Relaxed structures: Mg3Pt4Zn

In Mg3Pt4Zn, a fraction x of the Zn atoms was replaced by Cd. Every composition used one cell of 16 atoms with 2 of these sites, and the atoms and the lattice relaxed.

Mg3Pt4Zn (Fmmm), relaxed in r2SCAN (VASP):
{"group": "Fmmm", "cell": {"a": 5.866, "b": 5.869, "c": 14.001}, "sites": [["Mg", "4a", 0, 0, 0], ["Mg", "8i", 0, 0, 0.2499], ["Pt", "16j", 0.25, 0.25, 0.1225], ["Zn", "4b", 0, 0, 0.5]]}

Mg3Pt4Zn (Fmmm), relaxed in PBEsol (VASP):
{"group": "Fmmm", "cell": {"a": 5.81, "b": 5.811, "c": 14.163}, "sites": [["Mg", "4a", 0, 0, 0], ["Mg", "8i", 0, 0, 0.2499], ["Pt", "16j", 0.25, 0.25, 0.1221], ["Zn", "4b", 0, 0, 0.5]]}

Mg6Pt8ZnCd (Cmmm), relaxed in PBEsol (VASP):
{"group": "Cmmm", "cell": {"a": 5.853, "b": 14.365, "c": 5.841}, "sites": [["Cd", "2d", 0, 0, 0.5], ["Mg", "2a", 0, 0, 0], ["Mg", "2c", 0, 0.5, 0.5], ["Mg", "4i", 0, 0.2469, 0], ["Mg", "4j", 0, 0.2473, 0.5], ["Pt", "16r", 0.2431, 0.3745, 0.2455], ["Zn", "2b", 0, 0.5, 0]]}

Mg3Pt4Cd (Fmmm), relaxed in r2SCAN (VASP):
{"group": "Fmmm", "cell": {"a": 5.909, "b": 5.913, "c": 14.543}, "sites": [["Cd", "4b", 0, 0, 0.5], ["Mg", "4a", 0, 0, 0], ["Mg", "8i", 0, 0, 0.2498], ["Pt", "16j", 0.25, 0.25, 0.1297]]}

Mg3Pt4Cd (Fmmm), relaxed in PBEsol (VASP):
{"group": "Fmmm", "cell": {"a": 5.852, "b": 5.855, "c": 14.664}, "sites": [["Cd", "4b", 0, 0, 0.5], ["Mg", "4a", 0, 0, 0], ["Mg", "8i", 0, 0, 0.2498], ["Pt", "16j", 0.25, 0.25, 0.129]]}
